Tetragonal WTiO4 from first principles

This crystal was derived from HfSnO4 (P-4m2; itself made from HfO2 by substitution) by replacing Hf by Ge, then replacing Sn by Ti, then replacing Ge by W.

How was it computed?
PBEsol: plane-wave DFT (VASP), gave the structure

Computing times, on virtual CPUs of a shared server
Method | k-points | One run
PBEsol (VASP) | 11×11×7 | 4.1 min on 1 CPU
r2SCAN (VASP) | 11×11×7 | 6.8 min on 2 CPUs
One run is the wall time to compute the 6-atom cell from scratch, at fixed geometry with those k-points, plus any analysis of its bands, orbitals and charges, which differs between methods.

A machine-learned potential finds that this structure, once disturbed, distorts and gains at least 46 meV per atom. The density of states is a broadened average over interpolated bands, and can be 20% or more from the value at the Fermi level itself. PBEsol often misses the gap of magnetic compounds like this one. Bulk WTiO4 was computed with parallel spins. At its relaxed geometry under PBEsol, the lower of two antiparallel starts ends within 15 meV per magnetic atom, so the true order is left open.

Where are the atoms?
data_WTiO4
_symmetry_space_group_name_H-M 'P-4m2'
_symmetry_Int_Tables_number 115
_cell_length_a 3.439
_cell_length_b 3.439
_cell_length_c 4.92
_cell_angle_alpha 90
_cell_angle_beta 90
_cell_angle_gamma 90
loop_
_atom_site_label
_atom_site_fract_x
_atom_site_fract_y
_atom_site_fract_z
O1 0.5 0 0.2993
O2 0 0.5 0.2078
Ti1 0 0 0
W1 0.5 0.5 0.5

What does the calculation predict?
Method | Formation energy (eV/atom) | Spin moment per atom (μB) | Volume per atom (Å³) | Density of states at E_F (states/eV per atom)
PBEsol | −2.276 | 0.06 | 9.70 | 1.07

It has no band gap in PBEsol, and the states at the Fermi level are mainly W d and Ti d. Local-orbital PBE in the program CP2K has no result, as it failed a test of convergence. The machine-learned potential MACE-MPA-0 has no result, as it relaxes the parent to another structure.